Relaxed structures: NbWTe4

Sheets with different numbers of (100) layers were taken from layered NbWTe4, stacked as in the bulk. Indices refer to the conventional cell of the ordered crystal (Cm). On the hexagonal axes of the simpler crystal in which Nb and W aren't told apart, (100) is of the type {0001}. Each sheet stands free in vacuum, and its atoms and in-plane lattice relaxed.

A sheet of NbWTe4 (Cm), 1 layer, relaxed in PBE+D3(BJ):
6
Lattice="6.1511 0 0 0 3.5484 0 0 0 16.7557" pbc="T T F"
Te 4.119 0 6.446
Te 1.009 1.774 6.597
W 6.042 0 8.376
Nb 3.18 1.774 8.376
Te 1.009 1.774 10.155
Te 4.119 0 10.307

A sheet of NbWTe4 (Cm), 2 layers, relaxed in PBE+D3(BJ):
12
Lattice="6.1675 0 0 0 3.5695 0 0 0 23.4332" pbc="T T F"
Te 4.132 0 6.431
Te 1.005 1.785 6.584
W 6.057 0 8.364
Nb 3.187 1.785 8.352
Te 1.014 1.785 10.112
Te 4.117 0 10.248
Te 3.068 1.785 13.187
Te 6.134 0 13.314
Nb 2.134 0 15.076
W 5.015 1.785 15.064
Te 6.122 0 16.849
Te 3.084 1.785 16.997

A sheet of NbWTe4 (Cm), 4 layers, relaxed in PBE+D3(BJ):
24
Lattice="6.1797 0 0 0 3.5779 0 0 0 36.7881" pbc="T T F"
Te 4.129 0 6.416
Te 0.995 1.789 6.57
W 6.059 0 8.347
Nb 3.182 1.789 8.334
Te 1.005 1.789 10.091
Te 4.113 0 10.224
Te 3.069 1.789 13.163
Te 6.132 0 13.287
Nb 2.122 0 15.044
W 5.023 1.789 15.044
Te 6.13 0 16.806
Te 3.07 1.789 16.931
Te 2.022 0 19.862
Te 5.089 1.789 19.984
W 3.979 0 21.738
Nb 1.077 1.789 21.741
Te 5.084 1.789 23.502
Te 2.027 0 23.63
Te 0.972 1.789 26.561
Te 4.049 0 26.687
Nb 0.038 0 28.445
W 2.926 1.789 28.43
Te 4.034 0 30.214
Te 0.992 1.789 30.362
